Relaxed structures: MgTaNbO6

In MgTaNbO6, one Nb atom in 4 was replaced by Zr, Mo or W. All runs used one cell of 36 atoms, in which the atoms and the lattice relaxed.

Zr substituting for Nb in MgTaNbO6 (P-421m), 1 in 4, relaxed in r2SCAN:
36
Lattice="0 -4.7525 4.7525 0 -4.7302 -4.7302 9.253 4.7414 -0.0112" pbc="T T T"
O 2.307 -3.26 -3.836
O 0.669 -5.695 -3.319
O 6.937 -0.888 -3.265
Mg 2.293 -4.736 -2.36
Nb 5.366 0.006 -2.371
Ta 8.47 0.006 -2.371
O 6.937 0.899 -1.477
O 0.669 -3.777 -1.4
O 3.832 -3.752 -1.376
O 7.037 -3.817 -1.441
O 5.313 -1.408 -0.957
O 8.591 -1.399 -0.966
O 8.58 3.332 -0.967
O 2.307 -6.212 -0.883
O 2.287 -1.469 -0.896
Ta 0.804 -7.112 0.017
Nb 3.907 -7.112 0.017
Ta 0.773 -2.371 0.006
Nb 3.856 -2.371 0.006
Mg 6.969 -2.371 0.006
Mg 6.95 2.371 -0.006
O 2.287 -3.272 0.907
O 5.316 1.454 0.912
O 5.313 -3.333 0.968
O 8.591 -3.343 0.978
O 8.58 1.409 0.956
O 0.715 -5.708 1.42
O 3.928 -5.692 1.437
O 3.832 -0.99 1.387
O 7.037 -0.924 1.452
Mg 2.298 -4.747 2.382
Zr 5.372 -0.006 2.371
Ta 8.472 -0.006 2.371
O 0.715 -3.785 3.343
O 3.928 -3.802 3.327
O 5.316 -1.465 3.83

Zr substituting for Nb in MgTaNbO6 (P-421m), 1 in 4, relaxed in PBEsol:
36
Lattice="0 -4.7522 4.7522 0 -4.7304 -4.7304 9.2292 4.7413 -0.0109" pbc="T T T"
O 2.305 -3.26 -3.836
O 0.665 -5.696 -3.32
O 6.916 -0.889 -3.265
Mg 2.288 -4.736 -2.36
Nb 5.352 0.005 -2.371
Ta 8.447 0.005 -2.371
O 6.916 0.9 -1.476
O 0.665 -3.775 -1.399
O 3.828 -3.751 -1.375
O 7.013 -3.817 -1.441
O 5.293 -1.405 -0.96
O 8.571 -1.398 -0.967
O 8.562 3.334 -0.969
O 2.305 -6.212 -0.884
O 2.286 -1.469 -0.896
Ta 0.801 -7.112 0.016
Nb 3.894 -7.112 0.016
Ta 0.774 -2.371 0.005
Nb 3.848 -2.371 0.005
Mg 6.948 -2.371 0.005
Mg 6.931 2.371 -0.005
O 2.286 -3.272 0.907
O 5.298 1.45 0.915
O 5.293 -3.336 0.971
O 8.571 -3.343 0.978
O 8.562 1.408 0.958
O 0.711 -5.709 1.419
O 3.924 -5.695 1.434
O 3.828 -0.991 1.386
O 7.013 -0.924 1.452
Mg 2.294 -4.747 2.382
Zr 5.358 -0.005 2.371
Ta 8.45 -0.005 2.371
O 0.711 -3.784 3.344
O 3.924 -3.799 3.33
O 5.298 -1.461 3.826

Mo substituting for Nb in MgTaNbO6 (P-421m), 1 in 4, spin-polarized, relaxed in r2SCAN:
36
Lattice="0 -4.7079 4.7079 0 -4.7091 -4.7091 9.2131 4.7085 0.0006" pbc="T T T"
O 2.308 -3.245 -3.819
O 0.693 -5.657 -3.303
O 6.921 -0.896 -3.249
Mg 2.333 -4.709 -2.355
Nb 5.385 0 -2.354
Ta 8.467 0 -2.354
O 6.928 -3.807 -1.454
O 6.921 0.895 -1.459
O 0.693 -3.761 -1.407
O 3.911 -3.756 -1.402
O 5.286 -1.398 -0.957
O 8.519 -1.404 -0.951
O 2.308 -6.173 -0.891
O 2.289 -1.457 -0.897
O 8.524 3.305 -0.95
Ta 0.73 -7.063 -0.001
Nb 3.803 -7.063 -0.001
Ta 0.761 -2.354 0
Nb 3.838 -2.354 0
Mg 6.884 -2.354 0
Mg 6.914 2.354 0
O 2.289 -3.251 0.896
O 5.286 -3.311 0.956
O 8.519 -3.305 0.95
O 5.3 1.363 0.992
O 8.524 1.404 0.951
O 0.693 -5.664 1.398
O 3.937 -5.671 1.391
O 3.911 -0.952 1.402
O 6.928 -0.901 1.453
Mg 2.298 -4.708 2.354
Mo 5.373 0 2.354
Ta 8.432 0 2.354
O 0.693 -3.752 3.31
O 3.937 -3.746 3.316
O 5.3 -1.362 3.717

Mo substituting for Nb in MgTaNbO6 (P-421m), 1 in 4, spin-polarized, relaxed in PBEsol:
36
Lattice="0 -4.7115 4.7115 0 -4.7146 -4.7146 9.1762 4.713 0.0016" pbc="T T T"
O 2.3 -3.25 -3.822
O 0.69 -5.666 -3.31
O 6.89 -0.897 -3.253
Mg 2.325 -4.714 -2.358
Nb 5.357 -0.001 -2.357
Ta 8.43 -0.001 -2.357
O 6.883 -3.811 -1.455
O 6.89 0.896 -1.46
O 0.69 -3.762 -1.406
O 3.923 -3.759 -1.403
O 5.259 -1.397 -0.961
O 8.487 -1.404 -0.953
O 8.487 3.31 -0.953
O 2.3 -6.177 -0.894
O 2.282 -1.459 -0.898
Ta 0.738 -7.07 -0.002
Nb 3.805 -7.07 -0.002
Ta 0.759 -2.357 -0.001
Nb 3.828 -2.357 -0.001
Mg 6.859 -2.357 -0.001
Mg 6.885 2.356 0.001
O 2.282 -3.254 0.897
O 5.259 -3.316 0.959
O 8.487 -3.309 0.952
O 5.267 1.367 0.99
O 8.487 1.403 0.954
O 0.682 -5.669 1.398
O 3.922 -5.676 1.391
O 3.923 -0.954 1.402
O 6.883 -0.902 1.454
Mg 2.29 -4.712 2.355
Mo 5.35 0.001 2.357
Ta 8.397 0.001 2.357
O 0.682 -3.755 3.312
O 3.922 -3.748 3.319
O 5.267 -1.366 3.723

W substituting for Nb in MgTaNbO6 (P-421m), 1 in 4, spin-polarized, relaxed in r2SCAN:
36
Lattice="0 -4.7202 4.7202 0 -4.7348 -4.7348 9.1675 4.7275 0.0073" pbc="T T T"
O 2.288 -3.268 -3.834
O 0.684 -5.689 -3.329
O 6.884 -0.902 -3.262
Mg 2.276 -4.731 -2.371
Nb 5.325 -0.004 -2.364
Ta 8.404 -0.004 -2.364
O 6.83 -3.847 -1.487
O 6.884 0.895 -1.465
O 0.684 -3.773 -1.413
O 3.961 -3.794 -1.434
O 5.279 -1.414 -0.953
O 8.478 -1.413 -0.954
O 8.473 3.321 -0.954
O 2.288 -6.194 -0.908
O 2.282 -1.469 -0.899
Ta 0.76 -7.091 -0.011
Nb 3.851 -7.091 -0.011
Ta 0.763 -2.364 -0.004
Nb 3.852 -2.364 -0.004
Mg 6.878 -2.364 -0.004
Mg 6.888 2.364 0.004
O 2.282 -3.259 0.891
O 5.279 -3.313 0.946
O 8.478 -3.314 0.947
O 5.265 1.398 0.969
O 8.473 1.406 0.961
O 0.668 -5.681 1.4
O 3.901 -5.676 1.404
O 3.961 -0.933 1.427
O 6.83 -0.881 1.479
Mg 2.293 -4.724 2.356
W 5.323 0.004 2.364
Ta 8.419 0.004 2.364
O 0.668 -3.767 3.313
O 3.901 -3.771 3.309
O 5.265 -1.391 3.758

W substituting for Nb in MgTaNbO6 (P-421m), 1 in 4, spin-polarized, relaxed in PBEsol:
36
Lattice="0 -4.722 4.722 0 -4.737 -4.737 9.1453 4.7295 0.0075" pbc="T T T"
O 2.284 -3.27 -3.836
O 0.68 -5.693 -3.332
O 6.865 -0.903 -3.264
Mg 2.272 -4.733 -2.372
Nb 5.311 -0.004 -2.365
Ta 8.381 -0.004 -2.365
O 6.812 -3.848 -1.487
O 6.865 0.896 -1.465
O 0.68 -3.773 -1.412
O 3.957 -3.792 -1.431
O 5.258 -1.414 -0.954
O 8.46 -1.413 -0.955
O 8.454 3.323 -0.955
O 2.284 -6.197 -0.909
O 2.281 -1.469 -0.899
Ta 0.758 -7.094 -0.011
Nb 3.838 -7.094 -0.011
Ta 0.762 -2.365 -0.004
Nb 3.843 -2.365 -0.004
Mg 6.86 -2.365 -0.004
Mg 6.868 2.365 0.004
O 2.281 -3.26 0.892
O 5.258 -3.315 0.947
O 8.46 -3.316 0.948
O 5.242 1.393 0.976
O 8.454 1.406 0.962
O 0.666 -5.684 1.399
O 3.899 -5.682 1.401
O 3.957 -0.938 1.423
O 6.812 -0.882 1.479
Mg 2.292 -4.726 2.357
W 5.313 0.004 2.365
Ta 8.402 0.004 2.365
O 0.666 -3.768 3.315
O 3.899 -3.77 3.313
O 5.242 -1.385 3.754
